Relaxed structures: V2Rh3

Films of V2Rh3 with (010) faces were cut to different thicknesses. Each has the bulk's composition, and bare surfaces. The in-plane lattice was held at the bulk's, and all atoms relaxed.

The (010) surface of V2Rh3 (Immm), 3.6 Å film, relaxed in PBEsol (doubtful: the cells may differ in a second way, such as a distortion that only some of them made, so their differences needn't come from the stated change):
10
Lattice="13.7691 0 0 0 2.7046 0 0 0 14.7875" pbc="T T F"
Rh 3.611 1.352 5.827
Rh 10.159 1.352 5.827
Rh 6.885 1.352 6.706
V 1.978 1.352 7.325
V 11.791 1.352 7.325
V 4.906 0 7.463
V 8.863 0 7.463
Rh 0 0 8.081
Rh 3.274 0 8.96
Rh 10.495 0 8.96

The (010) surface of V2Rh3 (Immm), 5.4 Å film, spin-polarized, relaxed in PBEsol (doubtful: the cells may differ in a second way, such as a distortion that only some of them made, so their differences needn't come from the stated change):
15
Lattice="13.7691 0 0 0 2.7046 0 0 0 16.5749" pbc="T T F"
Rh 4.226 1.352 6.508
Rh 9.544 1.352 6.508
V 1.477 1.352 6.596
V 12.292 1.352 6.596
Rh 6.885 1.352 6.655
Rh 0 0 8.287
Rh 2.726 0 8.287
V 5.415 0 8.287
V 8.354 0 8.287
Rh 11.043 0 8.287
Rh 6.885 1.352 9.92
V 1.477 1.352 9.979
V 12.292 1.352 9.979
Rh 4.226 1.352 10.067
Rh 9.544 1.352 10.067

The (010) surface of V2Rh3 (Immm), 7.1 Å film, relaxed in PBEsol (doubtful: the cells may differ in a second way, such as a distortion that only some of them made, so their differences needn't come from the stated change):
20
Lattice="13.7691 0 0 0 2.7046 0 0 0 18.3624" pbc="T T F"
Rh 4.117 1.352 6.433
Rh 9.653 1.352 6.433
V 1.177 1.352 6.82
V 12.592 1.352 6.82
Rh 6.885 1.352 6.893
V 5.208 0 8.116
V 8.561 0 8.116
Rh 2.683 0 8.233
Rh 11.086 0 8.233
Rh 0 0 8.676
Rh 6.885 1.352 9.687
Rh 4.202 1.352 10.13
Rh 9.568 1.352 10.13
V 1.676 1.352 10.246
V 12.093 1.352 10.246
Rh 0 0 11.469
V 5.707 0 11.542
V 8.062 0 11.542
Rh 2.768 0 11.929
Rh 11.001 0 11.929
